Relaxed structures: V7Pd

In V7Pd, one Pd atom in 4 was replaced by Ni, Pt or Au. All runs used one cell of 32 atoms, in which the atoms and the lattice relaxed.

V7Pd (I4/mmm), relaxed in r2SCAN+rVV10:
{"group": "I4/mmm", "cell": {"a": 4.213, "c": 11.939}, "sites": [["Pd", "2b", 0, 0, 0.5], ["V", "2a", 0, 0, 0], ["V", "4e", 0, 0, 0.245], ["V", "8g", 0, 0.5, 0.1295]]}

V7Pd (I4/mmm), relaxed in HSE06:
{"group": "I4/mmm", "cell": {"a": 4.206, "c": 11.88}, "sites": [["Pd", "2b", 0, 0, 0.5], ["V", "2a", 0, 0, 0], ["V", "4e", 0, 0, 0.2438], ["V", "8g", 0, 0.5, 0.1297]]}

Ni substituting for Pd in V7Pd (I4/mmm), 1 in 4, relaxed in r2SCAN:
{"group": "I4/mmm", "cell": {"a": 5.955, "c": 23.866}, "sites": [["Ni", "2a", 0, 0, 0], ["Pd", "2b", 0, 0, 0.5], ["Pd", "4d", 0, 0.5, 0.25], ["V", "4c", 0, 0.5, 0], ["V", "4e", 0, 0, 0.1269], ["V", "4e", 0, 0, 0.25], ["V", "4e", 0, 0, 0.373], ["V", "8g", 0, 0.5, 0.1218], ["V", "16m", 0.2465, 0.2465, 0.0634], ["V", "16m", 0.2499, 0.2499, 0.3152]]}

Ni substituting for Pd in V7Pd (I4/mmm), 1 in 4, relaxed in PBEsol:
{"group": "I4/mmm", "cell": {"a": 5.913, "c": 23.703}, "sites": [["Ni", "2a", 0, 0, 0], ["Pd", "2b", 0, 0, 0.5], ["Pd", "4d", 0, 0.5, 0.25], ["V", "4c", 0, 0.5, 0], ["V", "4e", 0, 0, 0.1267], ["V", "4e", 0, 0, 0.25], ["V", "4e", 0, 0, 0.3733], ["V", "8g", 0, 0.5, 0.122], ["V", "16m", 0.2464, 0.2464, 0.0634], ["V", "16m", 0.2498, 0.2498, 0.3153]]}

Ni substituting for Pd in V7Pd (I4/mmm), 1 in 4, relaxed in r2SCAN+rVV10:
{"group": "I4/mmm", "cell": {"a": 5.939, "c": 23.797}, "sites": [["Ni", "2a", 0, 0, 0], ["Pd", "2b", 0, 0, 0.5], ["Pd", "4d", 0, 0.5, 0.25], ["V", "4c", 0, 0.5, 0], ["V", "4e", 0, 0, 0.1268], ["V", "4e", 0, 0, 0.25], ["V", "4e", 0, 0, 0.3731], ["V", "8g", 0, 0.5, 0.1219], ["V", "16m", 0.2464, 0.2464, 0.0633], ["V", "16m", 0.2498, 0.2498, 0.3152]]}

Ni substituting for Pd in V7Pd (I4/mmm), 1 in 4, relaxed in HSE06:
{"group": "I4/mmm", "cell": {"a": 5.93, "c": 23.687}, "sites": [["Ni", "2a", 0, 0, 0], ["Pd", "2b", 0, 0, 0.5], ["Pd", "4d", 0, 0.5, 0.25], ["V", "4c", 0, 0.5, 0], ["V", "4e", 0, 0, 0.1275], ["V", "4e", 0, 0, 0.25], ["V", "4e", 0, 0, 0.3724], ["V", "8g", 0, 0.5, 0.1213], ["V", "16m", 0.2466, 0.2466, 0.0636], ["V", "16m", 0.2498, 0.2498, 0.3152]]}

Pt substituting for Pd in V7Pd (I4/mmm), 1 in 4, relaxed in r2SCAN:
{"group": "I4/mmm", "cell": {"a": 5.972, "c": 23.946}, "sites": [["Pd", "2b", 0, 0, 0.5], ["Pd", "4d", 0, 0.5, 0.25], ["Pt", "2a", 0, 0, 0], ["V", "4c", 0, 0.5, 0], ["V", "4e", 0, 0, 0.1274], ["V", "4e", 0, 0, 0.2499], ["V", "4e", 0, 0, 0.3725], ["V", "8g", 0, 0.5, 0.1226], ["V", "16m", 0.2496, 0.2496, 0.0646], ["V", "16m", 0.25, 0.25, 0.1852]]}

Pt substituting for Pd in V7Pd (I4/mmm), 1 in 4, relaxed in PBEsol:
{"group": "I4/mmm", "cell": {"a": 5.929, "c": 23.795}, "sites": [["Pd", "2b", 0, 0, 0.5], ["Pd", "4d", 0, 0.5, 0.25], ["Pt", "2a", 0, 0, 0], ["V", "4c", 0, 0.5, 0], ["V", "4e", 0, 0, 0.1272], ["V", "4e", 0, 0, 0.2499], ["V", "4e", 0, 0, 0.3727], ["V", "8g", 0, 0.5, 0.1227], ["V", "16m", 0.2497, 0.2497, 0.0648], ["V", "16m", 0.25, 0.25, 0.1851]]}

Pt substituting for Pd in V7Pd (I4/mmm), 1 in 4, relaxed in r2SCAN+rVV10:
{"group": "I4/mmm", "cell": {"a": 5.956, "c": 23.883}, "sites": [["Pd", "2b", 0, 0, 0.5], ["Pd", "4d", 0, 0.5, 0.25], ["Pt", "2a", 0, 0, 0], ["V", "4c", 0, 0.5, 0], ["V", "4e", 0, 0, 0.1273], ["V", "4e", 0, 0, 0.2499], ["V", "4e", 0, 0, 0.3726], ["V", "8g", 0, 0.5, 0.1226], ["V", "16m", 0.2497, 0.2497, 0.0646], ["V", "16m", 0.25, 0.25, 0.1853]]}

Pt substituting for Pd in V7Pd (I4/mmm), 1 in 4, relaxed in HSE06:
{"group": "I4/mmm", "cell": {"a": 5.945, "c": 23.774}, "sites": [["Pd", "2b", 0, 0, 0.5], ["Pd", "4d", 0, 0.5, 0.25], ["Pt", "2a", 0, 0, 0], ["V", "4c", 0, 0.5, 0], ["V", "4e", 0, 0, 0.1279], ["V", "4e", 0, 0, 0.25], ["V", "4e", 0, 0, 0.372], ["V", "8g", 0, 0.5, 0.1221], ["V", "16m", 0.2496, 0.2496, 0.0647], ["V", "16m", 0.25, 0.25, 0.1851]]}

Au substituting for Pd in V7Pd (I4/mmm), 1 in 4, relaxed in r2SCAN:
{"group": "I4/mmm", "cell": {"a": 5.979, "c": 24.035}, "sites": [["Au", "2a", 0, 0, 0], ["Pd", "2b", 0, 0, 0.5], ["Pd", "4d", 0, 0.5, 0.25], ["V", "4c", 0, 0.5, 0], ["V", "4e", 0, 0, 0.1276], ["V", "4e", 0, 0, 0.2498], ["V", "4e", 0, 0, 0.3715], ["V", "8g", 0, 0.5, 0.1229], ["V", "16m", 0.2475, 0.2475, 0.4343], ["V", "16m", 0.2497, 0.2497, 0.1854]]}

Au substituting for Pd in V7Pd (I4/mmm), 1 in 4, relaxed in PBEsol:
{"group": "I4/mmm", "cell": {"a": 5.936, "c": 23.88}, "sites": [["Au", "2a", 0, 0, 0], ["Pd", "2b", 0, 0, 0.5], ["Pd", "4d", 0, 0.5, 0.25], ["V", "4c", 0, 0.5, 0], ["V", "4e", 0, 0, 0.1275], ["V", "4e", 0, 0, 0.2497], ["V", "4e", 0, 0, 0.3717], ["V", "8g", 0, 0.5, 0.1231], ["V", "16m", 0.2474, 0.2474, 0.4342], ["V", "16m", 0.2497, 0.2497, 0.1854]]}

Au substituting for Pd in V7Pd (I4/mmm), 1 in 4, relaxed in r2SCAN+rVV10:
{"group": "I4/mmm", "cell": {"a": 5.964, "c": 23.963}, "sites": [["Au", "2a", 0, 0, 0], ["Pd", "2b", 0, 0, 0.5], ["Pd", "4d", 0, 0.5, 0.25], ["V", "4c", 0, 0.5, 0], ["V", "4e", 0, 0, 0.1275], ["V", "4e", 0, 0, 0.2498], ["V", "4e", 0, 0, 0.3716], ["V", "8g", 0, 0.5, 0.1229], ["V", "16m", 0.2475, 0.2475, 0.4344], ["V", "16m", 0.2497, 0.2497, 0.1855]]}

Au substituting for Pd in V7Pd (I4/mmm), 1 in 4, relaxed in HSE06:
{"group": "I4/mmm", "cell": {"a": 5.956, "c": 23.838}, "sites": [["Au", "2a", 0, 0, 0], ["Pd", "2b", 0, 0, 0.5], ["Pd", "4d", 0, 0.5, 0.25], ["V", "4c", 0, 0.5, 0], ["V", "4e", 0, 0, 0.1281], ["V", "4e", 0, 0, 0.2497], ["V", "4e", 0, 0, 0.3711], ["V", "8g", 0, 0.5, 0.1224], ["V", "16m", 0.2474, 0.2474, 0.4343], ["V", "16m", 0.2497, 0.2497, 0.1853]]}
